Relaxed structures: ZrMoSi

The amount of Au in ZrMoSi was varied, by putting it in place of one Mo atom in cells of 24 and 12 atoms. In each cell the atoms and the lattice relaxed.

ZrMoSi (Pnma), relaxed in vdW-DF3-opt2 (Quantum ESPRESSO):
{"group": "Pnma", "cell": {"a": 6.973, "b": 3.513, "c": 8.203}, "sites": [["Mo", "4c", 0.1303, 0.25, 0.4388], ["Si", "4c", 0.2443, 0.75, 0.6374], ["Zr", "4c", 0.0437, 0.25, 0.8325]]}

Au substituting for Mo in ZrMoSi (Pnma), 12.5% Au, relaxed in r2SCAN (VASP):
24
Lattice="0 -7.1622 0 6.9643 -3.5811 0.0059 0.0069 3.5811 8.1685" pbc="T T T"
Au 4.591 -6.267 0.54
Mo 4.344 -2.686 0.489
Si 1.803 -6.267 1.067
Si 1.748 -2.686 1.119
Zr 6.709 -8.104 1.398
Zr 6.709 -4.429 1.398
Zr 3.171 -4.465 2.699
Zr 3.171 -0.906 2.699
Si 5.296 -6.267 3.023
Si 5.253 -2.686 2.955
Mo 0.912 -2.686 3.599
Mo 0.926 0.895 3.555
Mo 6.04 -8.071 4.588
Mo 6.04 -4.463 4.588
Si 1.673 -4.487 5.209
Si 1.673 -0.885 5.209
Zr 3.776 -6.267 5.433
Zr 3.734 -2.686 5.49
Zr 0.287 -2.686 6.811
Zr 0.31 0.895 6.795
Si 5.17 -4.511 7.039
Si 5.17 -0.86 7.039
Mo 2.573 -4.517 7.675
Mo 2.573 -0.855 7.675

Au substituting for Mo in ZrMoSi (Pnma), 12.5% Au, relaxed in PBEsol (VASP):
24
Lattice="0 -7.0959 0 6.9236 -3.548 0.0081 0.0095 3.548 8.1217" pbc="T T T"
Au 4.548 -6.209 0.543
Mo 4.319 -2.661 0.49
Si 1.794 -6.209 1.068
Si 1.738 -2.661 1.114
Zr 6.669 -8.028 1.39
Zr 6.669 -4.39 1.39
Zr 3.156 -4.425 2.687
Zr 3.156 -0.897 2.687
Si 5.221 -2.661 2.939
Si 5.263 -6.209 3.001
Mo 0.918 0.887 3.533
Mo 0.904 -2.661 3.575
Mo 6.012 -7.996 4.566
Mo 6.012 -4.421 4.566
Si 1.668 -4.446 5.183
Si 1.668 -0.876 5.183
Zr 3.755 -6.209 5.403
Zr 3.714 -2.661 5.455
Zr 0.289 -2.661 6.773
Zr 0.308 0.887 6.759
Si 5.145 -4.468 6.998
Si 5.145 -0.854 6.998
Mo 2.564 -4.473 7.627
Mo 2.564 -0.849 7.627

Au substituting for Mo in ZrMoSi (Pnma), 12.5% Au, relaxed in vdW-DF3-opt2 (Quantum ESPRESSO):
24
Lattice="0 -7.1343 0 6.9521 -3.5672 0.0077 0.009 3.5672 8.1572" pbc="T T T"
Au 4.572 -6.243 0.548
Mo 4.335 -2.675 0.49
Si 1.795 -6.243 1.07
Si 1.738 -2.675 1.119
Zr 6.694 -8.073 1.396
Zr 6.694 -4.412 1.396
Zr 3.164 -4.449 2.699
Zr 3.164 -0.901 2.699
Si 5.281 -6.243 3.022
Si 5.235 -2.675 2.951
Mo 0.921 0.892 3.549
Mo 0.909 -2.675 3.592
Mo 6.037 -8.043 4.584
Mo 6.037 -4.443 4.584
Si 1.679 -4.47 5.205
Si 1.679 -0.881 5.205
Zr 3.772 -6.243 5.425
Zr 3.732 -2.675 5.478
Zr 0.294 -2.675 6.803
Zr 0.313 0.892 6.789
Si 5.171 -4.495 7.025
Si 5.171 -0.856 7.025
Mo 2.573 -4.498 7.662
Mo 2.573 -0.853 7.662

Au substituting for Mo in ZrMoSi (Pnma), 25% Au, relaxed in r2SCAN (VASP):
12
Lattice="0 -3.6138 0 -6.9754 0 -0.0283 -0.0336 0 -8.0958" pbc="T T T"
Au -2.444 -2.71 -7.557
Si -5.219 -2.71 -7.073
Zr -0.242 -0.903 -6.721
Zr -3.837 -0.903 -5.47
Si -1.706 -2.71 -5.107
Mo -6.061 -2.71 -4.593
Mo -0.96 -0.903 -3.561
Si -5.35 -0.903 -2.962
Zr -3.266 -2.71 -2.661
Zr -6.704 -2.71 -1.372
Si -1.827 -0.903 -1.126
Mo -4.438 -0.903 -0.541

Au substituting for Mo in ZrMoSi (Pnma), 25% Au, relaxed in PBEsol (VASP):
12
Lattice="0 -3.5801 0 -6.9323 0 -0.0311 -0.0368 0 -8.0543" pbc="T T T"
Au -2.444 -2.685 -7.521
Si -5.189 -2.685 -7.032
Zr -0.247 -0.895 -6.686
Zr -3.808 -0.895 -5.44
Si -1.703 -2.685 -5.084
Mo -6.033 -2.685 -4.574
Mo -0.948 -0.895 -3.538
Si -5.312 -0.895 -2.949
Zr -3.248 -2.685 -2.655
Zr -6.661 -2.685 -1.368
Si -1.813 -0.895 -1.122
Mo -4.41 -0.895 -0.545

Au substituting for Mo in ZrMoSi (Pnma), 25% Au, relaxed in vdW-DF3-opt2 (Quantum ESPRESSO):
12
Lattice="0 -3.5973 0 -6.9644 0 -0.032 -0.0378 0 -8.0955" pbc="T T T"
Au -2.452 -2.698 -7.554
Si -5.221 -2.698 -7.071
Zr -0.251 -0.899 -6.719
Zr -3.832 -0.899 -5.467
Si -1.716 -2.698 -5.102
Mo -6.059 -2.698 -4.599
Mo -0.951 -0.899 -3.557
Si -5.334 -0.899 -2.967
Zr -3.262 -2.698 -2.669
Zr -6.687 -2.698 -1.375
Si -1.817 -0.899 -1.136
Mo -4.432 -0.899 -0.55
